Relaxed structures from a DFT study of In on Ga's site in Ga2O3 (C2/m)

They can include metastable forms and reference structures, such as a clean host or a free molecule. Learned potentials proposed many of the starting structures, and made any amorphous part.

A periodic cell (Ga31InO48), relaxed in r2SCAN:
80
Lattice="7.5168 1.5199 -5.6385 -6.1282 7.5993 -0.0024 4.7396 7.5993 5.6432" pbc="T T T"
O 3.421 6.085 -5.296
Ga 5.278 3.068 -4.596
Ga 5.306 6.091 -4.603
O 7.151 3.185 -4.301
O 1.028 7.465 -4.298
Ga 2.107 6.028 -3.97
In 2.111 9.127 -3.963
O 4.917 7.622 -3.452
O 4.99 1.524 -3.443
O 4.897 4.589 -3.431
O 2.586 3.037 -2.214
O 2.572 6.085 -2.193
O 8.7 7.609 -2.2
O 2.57 12.159 -2.207
O 2.663 9.123 -2.046
Ga 5.425 4.564 -1.671
Ga -0.674 6.071 -1.68
Ga 5.397 7.604 -1.671
Ga -0.686 9.123 -1.667
Ga 5.395 10.634 -1.669
O 0.314 4.548 -1.377
O 6.42 6.09 -1.392
O 0.317 7.602 -1.393
O 6.41 9.119 -1.387
O 0.315 10.646 -1.399
O 6.412 12.149 -1.381
Ga 2.234 1.513 -1.086
Ga 8.331 6.082 -1.055
Ga 2.219 4.556 -1.047
Ga 2.213 7.586 -0.988
Ga 8.324 9.12 -1.039
Ga 2.211 10.66 -0.994
O 4.098 4.558 -0.352
O -2.003 6.062 -0.373
O -2.008 9.143 -0.367
O 4.075 13.665 -0.362
O 4.106 7.581 -0.318
O 10.22 9.12 -0.345
O 4.102 10.656 -0.318
O -3.996 7.6 0.223
O 2.039 3.043 0.348
O 8.156 7.6 0.342
O 2.035 6.076 0.363
O 2.03 9.123 0.405
O 8.15 10.632 0.359
O 2.026 12.162 0.356
Ga -2.175 7.6 1.004
Ga -2.212 10.639 1.042
Ga 3.894 15.178 1.046
Ga 3.924 6.074 1.06
Ga 3.914 9.119 1.07
Ga 3.923 12.155 1.059
O -0.307 4.609 1.381
O 5.827 6.068 1.371
O -0.291 7.618 1.367
O 5.82 9.108 1.375
O -0.306 10.642 1.373
O 5.829 12.13 1.387
Ga 6.815 7.589 1.636
Ga 0.705 3.107 1.66
Ga 0.707 6.109 1.672
Ga 0.695 9.135 1.69
Ga 6.818 10.617 1.665
Ga 0.695 12.156 1.661
O 3.557 4.555 2.212
O 3.553 7.591 2.217
O -2.591 9.104 2.187
O 3.559 10.638 2.225
O 3.524 13.658 2.211
O 1.17 12.148 3.428
O 1.217 15.199 3.38
O 1.169 9.12 3.454
Ga 4.034 7.594 3.985
Ga 4.041 10.63 3.996
Ga -2.091 12.161 3.988
O 5.051 9.108 4.26
O -1.077 13.681 4.253
Ga 0.802 10.643 4.599
Ga 0.849 13.682 4.551
O 2.685 10.654 5.28

A periodic cell (Ga31InO48, charge +2), relaxed in r2SCAN:
80
Lattice="7.5168 1.5199 -5.6385 -6.1282 7.5993 -0.0024 4.7396 7.5993 5.6432" pbc="T T T"
O 3.402 6.068 -5.303
Ga 5.371 3.06 -4.583
Ga 5.258 6.1 -4.607
O 7.251 3.219 -4.289
O 1.298 7.734 -3.97
Ga 2.187 6.042 -3.921
In 2.81 9.771 -3.78
O 4.825 7.693 -3.466
O 5.008 1.538 -3.408
O 4.93 4.592 -3.44
O 1.671 8.47 -2.713
O 2.601 3.005 -2.234
O 8.771 7.622 -2.169
O 2.551 12.158 -2.207
O 2.554 5.986 -2.145
Ga 5.41 4.572 -1.673
Ga 5.415 7.599 -1.716
Ga -0.58 9.076 -1.664
Ga 5.445 10.611 -1.653
Ga -0.7 5.978 -1.647
O 0.303 4.471 -1.369
O 6.428 6.095 -1.392
O 6.439 9.102 -1.383
O 0.341 10.66 -1.396
O 6.434 12.12 -1.419
Ga 2.257 1.469 -1.166
O 0.179 7.484 -1.089
Ga 2.202 4.462 -1.038
Ga 8.343 6.146 -1.024
Ga 2.104 7.423 -0.959
Ga 8.361 9.147 -1.028
Ga 2.111 10.855 -0.811
O 4.014 7.649 -0.452
O 4.093 4.553 -0.35
O -2.043 6.005 -0.378
O -1.962 9.159 -0.358
O 4.019 10.615 -0.438
O 10.263 9.107 -0.31
O 4.124 13.694 -0.304
O -3.945 7.605 0.138
O 1.993 9.141 0.225
O 8.174 7.617 0.35
O 2.025 3.023 0.388
O 2.032 6.027 0.411
O 8.196 10.629 0.354
O 2.028 12.264 0.436
Ga -2.063 7.551 0.856
Ga 3.925 9.105 0.999
Ga -2.21 10.644 1.006
Ga 3.902 6.051 1.064
Ga 3.97 12.203 1.089
Ga 3.898 15.256 1.075
O 5.787 6.1 1.349
O 5.817 9.139 1.317
O -0.371 4.746 1.412
O -0.302 10.641 1.371
O 5.87 12.172 1.353
O -0.299 7.677 1.521
Ga 0.614 3.264 1.639
Ga 6.799 7.616 1.603
Ga 6.847 10.631 1.64
Ga 0.729 6.178 1.727
Ga 0.754 9.172 1.678
Ga 0.63 12.194 1.707
O 3.576 4.52 2.217
O 3.54 7.6 2.177
O -2.738 9.025 2.214
O 3.552 10.639 2.151
O 3.676 13.727 2.217
O 1.221 15.152 3.333
O 1.252 9.13 3.436
O 1.176 12.149 3.439
Ga 4.021 10.57 3.95
Ga 4.043 7.576 3.972
Ga -2.093 12.128 3.988
O 5.066 9.082 4.195
O -1.117 13.65 4.334
Ga 0.803 13.675 4.547
Ga 0.831 10.625 4.606
O 2.71 10.647 5.283

A periodic cell (Ga31InO48), relaxed in r2SCAN:
80
Lattice="7.5168 1.5199 -5.6385 -6.1282 7.5993 -0.0024 4.7396 7.5993 5.6432" pbc="T T T"
O 3.416 6.068 -5.291
Ga 5.303 3.024 -4.602
Ga 5.316 6.032 -4.591
O 7.209 3.05 -4.264
O 1.073 7.583 -4.262
Ga 8.227 4.557 -3.974
Ga 2.092 6.075 -3.983
Ga 2.046 9.114 -3.989
O 4.947 1.508 -3.446
O 4.941 4.524 -3.433
O 4.887 7.453 -3.361
O 2.554 3.046 -2.218
O 2.534 6.079 -2.205
O 8.727 7.582 -2.175
O 2.566 9.109 -2.224
O 2.563 12.159 -2.202
Ga 5.438 4.544 -1.668
Ga -0.699 6.064 -1.68
Ga -0.702 9.126 -1.681
Ga 5.436 7.563 -1.622
Ga 5.437 10.664 -1.63
O 0.296 4.55 -1.378
O 0.273 7.597 -1.358
O 6.421 9.114 -1.436
O 0.314 10.629 -1.386
O 6.434 12.177 -1.356
O 6.44 6.054 -1.346
Ga 2.191 1.532 -1.062
Ga 2.206 4.56 -1.055
Ga 2.197 7.597 -1.051
Ga 8.336 9.119 -1.054
Ga 2.22 10.634 -1.06
Ga 8.339 6.067 -1.03
O 4.104 4.573 -0.362
O -2.045 5.986 -0.391
O -2.047 9.21 -0.396
O 4.092 7.604 -0.342
O 10.224 9.115 -0.35
O 4.1 10.64 -0.341
O 4.094 13.668 -0.349
O 2.026 3.052 0.342
O 2.057 6.069 0.337
O -4.191 7.599 0.295
O 2.058 9.133 0.331
O 8.153 10.628 0.348
O 8.161 7.602 0.35
O 2.037 12.151 0.354
Ga 3.934 6.097 1.037
Ga 3.932 9.125 1.045
Ga -2.204 10.684 1.03
Ga 3.916 12.154 1.049
Ga 3.917 15.189 1.036
In -2.19 7.598 1.086
O -0.285 4.567 1.393
O 5.837 6.092 1.381
O -0.147 7.598 1.417
O 5.839 9.116 1.356
O -0.287 10.633 1.376
O 5.821 12.158 1.377
Ga 0.781 6.048 1.685
Ga 6.846 7.606 1.672
Ga 0.775 9.15 1.677
Ga 6.823 10.644 1.658
Ga 0.698 12.164 1.655
O 3.557 4.592 2.195
O 3.55 7.61 2.201
O 3.549 10.636 2.207
O 3.547 13.675 2.198
O -2.63 9.264 2.27
O 1.166 12.152 3.426
O 1.193 15.2 3.437
O 1.204 9.135 3.457
Ga 4.034 7.598 3.974
Ga 4.027 10.64 3.98
Ga -2.103 12.157 3.967
O 5.027 9.123 4.243
O -1.102 13.674 4.246
Ga 0.817 10.647 4.602
Ga 0.803 13.667 4.581
O 2.704 10.626 5.298

A periodic cell (Ga31InO48, charge +2), relaxed in r2SCAN:
80
Lattice="7.5168 1.5199 -5.6385 -6.1282 7.5993 -0.0024 4.7396 7.5993 5.6432" pbc="T T T"
O 3.464 6.077 -5.281
Ga 5.403 5.877 -4.833
Ga 5.343 2.997 -4.621
O 7.244 3.064 -4.292
O 1.113 7.592 -4.312
Ga 8.243 4.571 -3.974
Ga 2.082 6.066 -4.015
Ga 2.106 9.121 -4.011
O 4.998 1.511 -3.452
O 4.964 4.59 -3.51
O 4.642 8.35 -3.031
O 4.636 9.89 -3.037
O 2.561 3.066 -2.215
O 2.51 6.135 -2.227
O 8.809 7.561 -2.166
O 2.211 9.116 -2.174
O 2.61 12.158 -2.21
Ga 5.441 4.653 -1.756
Ga -0.667 6.027 -1.736
Ga -0.565 9.187 -1.738
O 6.44 6.167 -1.498
Ga 5.477 10.574 -1.461
O 6.398 12.12 -1.471
O 0.302 4.519 -1.37
Ga 5.479 7.691 -1.443
O 0.264 10.76 -1.324
O 0.145 7.578 -1.177
O 6.542 9.131 -1.18
Ga 2.184 1.532 -1.103
Ga 2.191 4.6 -1.108
Ga 8.354 6.074 -1.024
Ga 2.139 7.608 -1.016
Ga 8.427 9.1 -1.039
Ga 2.178 10.664 -1.038
O 4.097 4.69 -0.457
O -2.029 5.875 -0.421
O -2.003 9.316 -0.444
O 4.112 13.636 -0.359
O 4.047 7.64 -0.303
O 10.26 9.1 -0.337
O 4.055 10.615 -0.31
O 2.033 6.073 0.332
O -4.126 7.585 0.256
O 2.008 12.171 0.344
O 2.09 3.019 0.377
O 8.201 7.575 0.368
O 2.012 9.137 0.367
O 8.199 10.654 0.365
In -2.003 7.607 0.732
Ga -2.128 10.856 0.783
Ga 3.916 6.145 1.047
Ga 3.922 12.15 1.027
Ga 3.957 15.178 1.023
Ga 3.895 9.127 1.09
O 5.834 6.095 1.321
O 5.845 12.133 1.331
O -0.31 4.589 1.396
O 5.822 9.1 1.433
O -0.357 10.595 1.415
O -0.188 7.581 1.618
Ga 6.851 10.619 1.65
Ga 0.666 12.149 1.643
Ga 0.804 6.044 1.719
Ga 6.87 7.593 1.675
Ga 0.769 9.142 1.718
O 3.566 4.554 2.125
O 3.506 7.606 2.224
O 3.523 10.656 2.194
O 3.588 13.666 2.174
O 1.135 12.122 3.416
O 1.239 15.172 3.442
O 1.239 9.117 3.469
Ga 4.075 10.595 3.918
Ga -2.144 12.121 3.914
Ga 4.046 7.568 3.974
O 5.047 9.086 4.233
O -1.12 13.625 4.199
Ga 0.756 13.639 4.549
Ga 0.797 10.606 4.572
O 2.733 10.55 5.209

A periodic cell (Ga63InO96), relaxed in r2SCAN:
160
Lattice="0 -12.1589 0 10.8679 0 5.6456 -2.7772 -6.0795 11.2817" pbc="T T T"
O -0.311 -10.621 1.384
O -0.297 -7.595 1.382
O -0.297 -4.56 1.381
O -0.312 -1.531 1.383
Ga 0.656 -12.155 1.662
Ga 0.706 -9.112 1.666
Ga 0.705 -6.076 1.663
Ga 0.705 -3.04 1.665
O 3.569 -7.575 2.207
O 3.567 -4.586 2.207
O 3.507 -10.493 2.284
O 3.506 -1.669 2.283
O 1.186 -12.159 3.425
O 1.163 -9.115 3.443
O 1.179 -6.08 3.437
O 1.162 -3.044 3.442
Ga 4.049 -10.613 4.026
Ga 4.044 -7.598 3.979
Ga 4.044 -4.569 3.979
Ga 4.049 -1.552 4.025
O 5.034 -12.162 4.226
O 5.055 -9.102 4.3
O 5.045 -6.082 4.272
O 5.055 -3.062 4.298
Ga 0.822 -13.679 4.591
Ga 6.95 -12.16 4.602
Ga 0.823 -10.641 4.591
Ga 6.956 -9.107 4.614
Ga 0.818 -7.599 4.595
Ga 6.952 -6.081 4.602
Ga 0.818 -4.561 4.594
Ga 6.955 -3.054 4.614
O 2.703 -13.677 5.309
O 8.834 -12.159 5.303
O 2.703 -10.641 5.31
O 8.833 -9.112 5.304
O 2.708 -7.602 5.285
O 8.832 -6.081 5.298
O 2.708 -4.556 5.285
O 8.832 -3.049 5.304
O 0.646 -12.159 5.992
O 6.768 -10.643 6.003
O 0.648 -9.12 5.994
O 6.78 -7.595 6.005
O 0.653 -6.078 5.991
O 6.78 -4.566 6.005
O 0.647 -3.038 5.994
O 6.769 -1.517 6.003
Ga 2.525 -12.159 6.703
Ga 8.654 -10.636 6.697
Ga 2.53 -9.119 6.693
Ga 8.665 -7.597 6.7
Ga 2.538 -6.078 6.68
Ga 8.666 -4.563 6.699
Ga 2.53 -3.038 6.692
Ga 8.653 -1.523 6.697
O -1.691 -13.672 7.008
O 4.441 -12.156 7.008
O -1.691 -10.639 7.007
O 4.44 -9.118 7.026
O -1.679 -7.593 7.012
O 4.442 -6.076 7.021
O -1.679 -4.56 7.012
O 4.44 -3.035 7.026
Ga -0.694 -15.189 7.293
Ga 5.439 -13.674 7.312
Ga -0.692 -12.155 7.299
Ga 5.438 -10.636 7.312
Ga -0.693 -9.121 7.293
Ga 5.44 -7.596 7.304
Ga -0.677 -6.075 7.303
Ga 5.44 -4.555 7.305
O 2.175 -7.597 7.839
O 2.176 -4.56 7.839
O 2.169 -13.679 7.857
O 8.302 -12.159 7.855
O 2.169 -10.638 7.857
O 8.292 -9.117 7.855
O 8.301 -6.08 7.855
O 8.293 -3.044 7.855
O -0.235 -15.185 9.065
O 5.926 -13.675 9.079
O -0.22 -12.159 9.073
O 5.925 -10.644 9.079
O -0.234 -9.132 9.064
O 5.91 -7.596 9.078
O -0.205 -6.078 9.075
O 5.911 -4.564 9.078
Ga 2.654 -13.681 9.626
Ga 8.778 -12.164 9.627
Ga 2.654 -10.643 9.626
Ga 8.789 -9.127 9.622
Ga 2.659 -7.617 9.606
Ga 8.781 -6.084 9.624
Ga 2.66 -4.546 9.606
Ga 8.788 -3.042 9.621
O 3.663 -15.193 9.906
O 9.782 -13.678 9.909
O 3.653 -12.162 9.905
O 9.783 -10.648 9.909
O 3.661 -9.129 9.906
O 9.777 -7.603 9.913
O 3.629 -6.082 9.927
O 9.777 -4.564 9.912
Ga -0.598 -16.703 10.217
Ga 5.57 -15.196 10.233
Ga -0.585 -13.674 10.232
Ga 5.56 -12.16 10.24
Ga -0.585 -10.643 10.231
Ga 5.569 -9.123 10.232
Ga -0.599 -7.613 10.216
Ga 5.553 -6.08 10.24
O 1.303 -16.622 10.883
O 7.456 -15.193 10.928
O 1.314 -13.666 10.928
O 7.443 -12.16 10.932
O 1.313 -10.655 10.927
O 7.455 -9.127 10.928
O 1.3 -7.696 10.881
O 7.448 -6.081 10.929
O -0.754 -15.184 11.627
O 5.388 -13.678 11.635
O -0.748 -12.158 11.629
O 5.388 -10.64 11.634
O -0.755 -9.133 11.625
O 5.413 -7.616 11.625
O -0.848 -6.08 11.579
O 5.413 -4.545 11.625
Ga 1.148 -15.155 12.324
Ga 7.271 -13.677 12.329
Ga 1.146 -12.16 12.321
Ga 7.271 -10.641 12.329
Ga 1.145 -9.166 12.323
Ga 7.289 -7.601 12.323
Ga 7.289 -4.56 12.323
In 1.164 -6.08 12.367
O 3.07 -15.203 12.67
O 3.06 -12.158 12.655
O 3.067 -9.114 12.669
O 3.213 -6.08 12.707
Ga 4.059 -13.673 12.949
Ga 4.059 -10.642 12.948
Ga 4.13 -16.685 12.973
Ga 4.13 -7.634 12.973
O 6.903 -15.2 13.481
O 6.905 -12.159 13.487
O 6.902 -9.119 13.481
O 6.904 -6.081 13.481
O 4.54 -13.676 14.723
O 4.539 -10.644 14.722
O 4.561 -16.703 14.753
O 4.561 -7.617 14.752
Ga 7.37 -15.196 15.258
Ga 7.376 -12.162 15.261
Ga 7.37 -9.129 15.258
Ga 7.375 -6.083 15.259
O 8.366 -16.714 15.53
O 8.373 -13.68 15.545
O 8.373 -10.644 15.544
O 8.366 -7.609 15.529

A periodic cell (Ga31InO48), relaxed in HSE06:
80
Lattice="7.5168 1.5199 -5.6385 -6.1282 7.5993 -0.0024 4.7396 7.5993 5.6432" pbc="T T T"
O 3.418 6.066 -5.283
Ga 5.308 3.024 -4.603
Ga 5.323 6.032 -4.594
O 7.214 3.048 -4.266
O 1.081 7.582 -4.264
Ga 8.223 4.553 -3.974
Ga 2.088 6.073 -3.981
Ga 2.041 9.114 -3.987
O 4.968 1.507 -3.449
O 4.962 4.526 -3.434
O 4.911 7.454 -3.366
O 2.536 3.048 -2.214
O 2.519 6.078 -2.202
O 8.707 7.584 -2.175
O 2.548 9.109 -2.222
O 2.546 12.156 -2.2
Ga 5.442 4.549 -1.668
Ga -0.696 6.066 -1.682
Ga -0.696 9.128 -1.682
Ga 5.439 7.567 -1.625
Ga 5.44 10.666 -1.629
O 0.287 4.551 -1.379
O 0.266 7.598 -1.357
O 6.413 9.117 -1.428
O 0.305 10.633 -1.384
O 6.427 12.178 -1.353
O 6.434 6.059 -1.346
Ga 2.179 1.535 -1.061
Ga 2.198 4.56 -1.051
Ga 2.193 7.598 -1.051
Ga 2.213 10.633 -1.057
Ga 8.336 6.067 -1.031
Ga 8.329 9.118 -1.049
O 4.103 4.572 -0.368
O -2.05 5.987 -0.406
O 4.092 7.602 -0.35
O 10.222 9.114 -0.356
O -2.05 9.211 -0.408
O 4.094 13.668 -0.36
O 4.098 10.639 -0.348
O 2.058 6.07 0.347
O -4.192 7.597 0.301
O 2.06 9.131 0.341
O 2.027 3.053 0.351
O 8.161 7.601 0.36
O 8.155 10.628 0.357
O 2.041 12.153 0.362
Ga 3.94 6.099 1.038
Ga 3.937 9.122 1.045
Ga -2.198 10.686 1.032
Ga 3.924 12.155 1.049
Ga 3.921 15.186 1.036
In -2.182 7.595 1.076
O -0.276 4.563 1.39
O 5.844 6.088 1.38
O -0.14 7.6 1.418
O 5.845 9.115 1.358
O -0.279 10.633 1.374
O 5.831 12.155 1.378
Ga 0.772 6.049 1.685
Ga 6.839 7.603 1.671
Ga 0.772 9.151 1.679
Ga 6.823 10.64 1.66
Ga 0.697 12.162 1.655
O 3.577 4.593 2.195
O 3.564 7.609 2.201
O 3.568 10.637 2.204
O 3.567 13.673 2.197
O -2.605 9.261 2.267
O 1.15 12.152 3.427
O 1.171 15.202 3.44
O 1.186 9.133 3.459
Ga 4.034 7.6 3.973
Ga 4.03 10.64 3.977
Ga -2.096 12.16 3.967
O 5.017 9.123 4.244
O -1.112 13.678 4.249
Ga 0.812 10.646 4.603
Ga 0.793 13.665 4.577
O 2.703 10.627 5.289

A periodic cell (Ga31InO48, charge +1, net moment 1 μB), relaxed in HSE06:
80
Lattice="7.5168 1.5199 -5.6385 -6.1282 7.5993 -0.0024 4.7396 7.5993 5.6432" pbc="T T T"
O 3.409 6.066 -5.278
Ga 5.305 3.025 -4.599
Ga 5.311 6.025 -4.591
O 7.203 3.053 -4.267
O 1.054 7.576 -4.203
Ga 8.218 4.551 -3.975
Ga 2.081 6.071 -3.982
Ga 2.012 9.114 -3.986
O 4.983 1.495 -3.429
O 4.956 4.524 -3.43
O 4.921 7.455 -3.363
O 2.539 3.046 -2.216
O 2.483 6.091 -2.192
O 8.689 7.602 -2.198
O 2.512 9.097 -2.215
O 2.552 12.155 -2.204
Ga 5.448 4.556 -1.665
Ga -0.747 6.02 -1.665
Ga -0.746 9.174 -1.663
Ga 5.471 7.565 -1.628
Ga 5.443 10.671 -1.628
O 6.44 9.124 -1.526
O 0.282 4.548 -1.367
O 0.307 10.634 -1.372
O 6.431 12.179 -1.353
O 6.45 6.055 -1.341
O 0.219 7.598 -1.161
Ga 2.159 1.536 -1.062
Ga 2.201 4.553 -1.053
Ga 2.222 10.64 -1.059
Ga 8.342 6.065 -1.036
Ga 2.284 7.598 -1.03
Ga 8.335 9.121 -1.039
O 4.108 4.572 -0.368
O -2.072 5.993 -0.387
O -2.071 9.205 -0.388
O 4.105 10.633 -0.353
O 4.089 13.672 -0.356
O 4.133 7.604 -0.348
O 10.221 9.114 -0.349
O 2.021 3.058 0.349
O 2.086 6.076 0.342
O -4.226 7.597 0.302
O 2.088 9.127 0.334
O 8.157 10.621 0.349
O 8.162 7.605 0.351
O 2.051 12.153 0.366
Ga 3.964 6.094 1.045
Ga -2.204 10.694 1.035
Ga 3.916 15.186 1.026
In -2.252 7.592 1.088
Ga 3.961 9.128 1.055
Ga 3.926 12.154 1.052
O -0.1 7.6 1.182
O 5.865 9.117 1.324
O -0.279 4.566 1.385
O 5.854 6.09 1.39
O -0.275 10.635 1.368
O 5.826 12.154 1.381
Ga 0.811 6.01 1.665
Ga 6.848 7.604 1.676
Ga 0.811 9.189 1.66
Ga 6.826 10.645 1.658
Ga 0.705 12.166 1.656
O 3.571 4.594 2.199
O 3.572 7.61 2.195
O 3.566 10.637 2.205
O 3.574 13.687 2.215
O -2.596 9.26 2.264
O 1.172 9.118 3.435
O 1.156 12.154 3.429
O 1.169 15.203 3.446
Ga 4.027 7.597 3.971
Ga 4.023 10.634 3.98
Ga -2.098 12.156 3.969
O 5.012 9.12 4.232
O -1.125 13.676 4.27
Ga 0.809 10.649 4.6
Ga 0.772 13.663 4.576
O 2.693 10.627 5.287

A periodic cell (Ga31InO48, charge +2), relaxed in HSE06:
80
Lattice="7.5168 1.5199 -5.6385 -6.1282 7.5993 -0.0024 4.7396 7.5993 5.6432" pbc="T T T"
O 3.468 6.079 -5.278
Ga 5.412 5.865 -4.853
Ga 5.338 2.99 -4.619
O 7.244 3.061 -4.298
O 1.113 7.592 -4.312
Ga 8.237 4.567 -3.978
Ga 2.083 6.071 -4.018
Ga 2.089 9.121 -4
O 5.004 1.507 -3.456
O 4.985 4.588 -3.519
O 4.683 8.368 -3.012
O 4.678 9.86 -3.02
O 2.539 3.066 -2.207
O 2.5 6.138 -2.229
O 8.773 7.564 -2.173
O 2.244 9.119 -2.172
O 2.579 12.155 -2.211
Ga 5.449 4.643 -1.764
Ga -0.663 6.031 -1.734
Ga -0.594 9.177 -1.733
O 6.43 6.157 -1.482
O 6.388 12.115 -1.468
O 0.303 4.527 -1.365
Ga 5.49 7.686 -1.421
Ga 5.483 10.566 -1.439
O 0.257 10.737 -1.346
O 0.159 7.583 -1.217
O 6.542 9.127 -1.17
Ga 2.176 1.534 -1.093
Ga 2.193 4.611 -1.108
Ga 8.355 6.071 -1.028
Ga 2.14 7.616 -1.018
Ga 8.424 9.099 -1.037
Ga 2.171 10.659 -1.04
O 4.102 4.689 -0.47
O -2.025 5.879 -0.424
O -2.007 9.305 -0.434
O 4.11 13.634 -0.372
O 4.053 7.641 -0.295
O 10.252 9.099 -0.344
O 4.056 10.62 -0.308
O 2.04 6.077 0.341
O -4.132 7.584 0.273
O 2.007 12.166 0.347
O 2.092 3.022 0.388
O 8.2 7.57 0.375
O 2.016 9.137 0.373
O 8.196 10.66 0.37
In -2.03 7.597 0.74
Ga -2.123 10.867 0.77
Ga 3.926 12.151 1.028
Ga 3.955 15.172 1.024
Ga 3.921 6.155 1.059
Ga 3.899 9.131 1.096
O 5.84 6.101 1.332
O 5.853 12.141 1.331
O -0.305 4.582 1.386
O 5.835 9.109 1.425
O -0.35 10.606 1.398
O -0.184 7.581 1.558
Ga 0.664 12.156 1.642
Ga 0.79 6.045 1.707
Ga 6.865 7.601 1.676
Ga 0.755 9.142 1.704
Ga 6.847 10.63 1.654
O 3.589 4.559 2.123
O 3.531 7.614 2.233
O 3.551 10.657 2.199
O 3.605 13.661 2.174
O 1.108 12.126 3.418
O 1.214 15.176 3.449
O 1.204 9.115 3.46
Ga 4.09 10.601 3.923
Ga -2.134 12.119 3.913
Ga 4.051 7.573 3.984
O 5.045 9.089 4.244
O -1.13 13.627 4.21
Ga 0.787 10.602 4.563
Ga 0.742 13.641 4.551
O 2.732 10.544 5.192

A periodic cell (Ga31InO48, charge +2), relaxed in DD-RSH-CAM:
80
Lattice="7.5168 1.5199 -5.6385 -6.1282 7.5993 -0.0024 4.7396 7.5993 5.6432" pbc="T T T"
O 3.471 6.078 -5.271
Ga 5.417 5.856 -4.874
Ga 5.344 2.99 -4.627
O 7.251 3.057 -4.305
O 1.12 7.593 -4.319
Ga 8.228 4.567 -3.978
Ga 2.079 6.07 -4.018
Ga 2.079 9.12 -3.99
O 5.04 1.508 -3.463
O 5.029 4.584 -3.529
O 4.728 8.38 -2.988
O 4.725 9.841 -2.994
O 2.502 3.064 -2.204
O 2.462 6.136 -2.224
O 8.724 7.566 -2.174
O 2.259 9.123 -2.167
O 2.533 12.158 -2.206
Ga 5.459 4.639 -1.769
Ga -0.658 6.035 -1.732
Ga -0.609 9.176 -1.729
O 6.421 6.153 -1.462
O 6.381 12.113 -1.458
O 0.297 4.531 -1.359
Ga 5.494 7.683 -1.401
Ga 5.487 10.56 -1.419
O 0.253 10.729 -1.353
O 0.164 7.59 -1.244
Ga 2.165 1.535 -1.086
Ga 2.185 4.612 -1.106
O 6.541 9.123 -1.149
Ga 8.349 6.072 -1.024
Ga 2.137 7.62 -1.014
Ga 8.418 9.097 -1.03
Ga 2.164 10.66 -1.033
O 4.097 4.683 -0.492
O -2.027 5.885 -0.43
O 10.245 9.101 -0.356
O -2.019 9.3 -0.435
O 4.102 13.635 -0.388
O 4.049 7.64 -0.291
O 4.051 10.623 -0.307
O 2.048 6.079 0.347
O -4.135 7.582 0.286
O 2.095 3.026 0.4
O 8.209 7.567 0.387
O 2.021 9.138 0.382
O 8.204 10.66 0.378
O 2.014 12.163 0.357
In -2.045 7.595 0.746
Ga -2.119 10.879 0.753
Ga 3.933 12.152 1.023
Ga 3.961 15.172 1.02
Ga 3.924 6.158 1.058
Ga 3.901 9.132 1.097
O 5.845 6.104 1.329
O 5.862 12.139 1.322
O -0.301 4.583 1.375
O 5.842 9.109 1.42
O -0.345 10.61 1.381
O -0.175 7.583 1.513
Ga 0.66 12.159 1.637
Ga 0.781 6.048 1.7
Ga 6.864 7.601 1.677
Ga 0.743 9.143 1.697
Ga 6.847 10.629 1.654
O 3.628 4.565 2.119
O 3.567 7.616 2.235
O 3.591 10.657 2.195
O 3.645 13.661 2.168
O 1.069 12.124 3.418
O 1.155 9.112 3.458
O 1.177 15.177 3.454
Ga 4.098 10.604 3.921
Ga -2.125 12.119 3.911
Ga 4.056 7.573 3.987
O -1.135 13.628 4.222
O 5.038 9.09 4.252
Ga 0.781 10.6 4.564
Ga 0.735 13.637 4.554
O 2.727 10.545 5.172

A periodic cell (Ga31InO48), relaxed in DD-RSH-CAM:
80
Lattice="7.5168 1.5199 -5.6385 -6.1282 7.5993 -0.0024 4.7396 7.5993 5.6432" pbc="T T T"
O 3.424 6.065 -5.273
Ga 5.317 3.024 -4.609
Ga 5.33 6.031 -4.602
O 7.222 3.046 -4.274
O 1.088 7.582 -4.273
Ga 8.219 4.552 -3.977
Ga 2.083 6.073 -3.983
Ga 2.036 9.113 -3.99
O 5.01 1.508 -3.452
O 5.005 4.526 -3.438
O 4.956 7.456 -3.372
O 2.495 3.048 -2.21
O 2.481 6.079 -2.197
O 8.665 7.583 -2.172
O 2.505 9.109 -2.216
O 2.508 12.154 -2.197
Ga 5.448 4.55 -1.665
Ga -0.691 6.065 -1.679
Ga -0.691 9.13 -1.679
Ga 5.442 7.567 -1.623
Ga 5.443 10.666 -1.626
O 0.28 4.551 -1.371
O 0.258 7.598 -1.35
O 6.405 9.117 -1.416
O 0.298 10.634 -1.376
O 6.428 6.06 -1.337
O 6.42 12.177 -1.343
Ga 2.17 1.535 -1.056
Ga 2.19 4.56 -1.043
Ga 8.328 6.065 -1.026
Ga 2.185 7.598 -1.042
Ga 8.322 9.117 -1.042
Ga 2.204 10.633 -1.048
O 4.095 4.572 -0.378
O -2.059 5.987 -0.418
O 4.085 7.6 -0.36
O 10.214 9.115 -0.366
O -2.058 9.212 -0.42
O 4.09 10.639 -0.358
O 4.087 13.668 -0.371
O -4.186 7.596 0.311
O 2.035 3.054 0.361
O 2.066 6.07 0.359
O 8.17 7.599 0.371
O 2.067 9.132 0.353
O 8.164 10.628 0.369
O 2.049 12.155 0.373
Ga 3.947 6.098 1.032
Ga 3.943 9.121 1.038
Ga -2.19 10.686 1.026
Ga 3.933 12.156 1.042
Ga 3.929 15.187 1.029
In -2.176 7.596 1.057
O -0.268 4.561 1.381
O 5.851 6.088 1.371
O -0.137 7.6 1.413
O 5.851 9.116 1.351
O -0.271 10.634 1.366
O 5.839 12.155 1.371
Ga 0.765 6.05 1.682
Ga 6.833 7.602 1.667
Ga 0.765 9.149 1.677
Ga 6.819 10.64 1.658
Ga 0.693 12.162 1.652
O 3.619 4.592 2.193
O 3.605 7.608 2.198
O 3.61 10.637 2.199
O 3.608 13.674 2.193
O -2.56 9.259 2.262
O 1.11 12.152 3.431
O 1.129 15.203 3.441
O 1.144 9.133 3.463
Ga 4.038 7.601 3.976
Ga 4.035 10.64 3.979
Ga -2.089 12.16 3.971
O 5.009 9.123 4.253
O -1.12 13.679 4.258
Ga 0.804 10.647 4.609
Ga 0.784 13.666 4.583
O 2.695 10.627 5.278
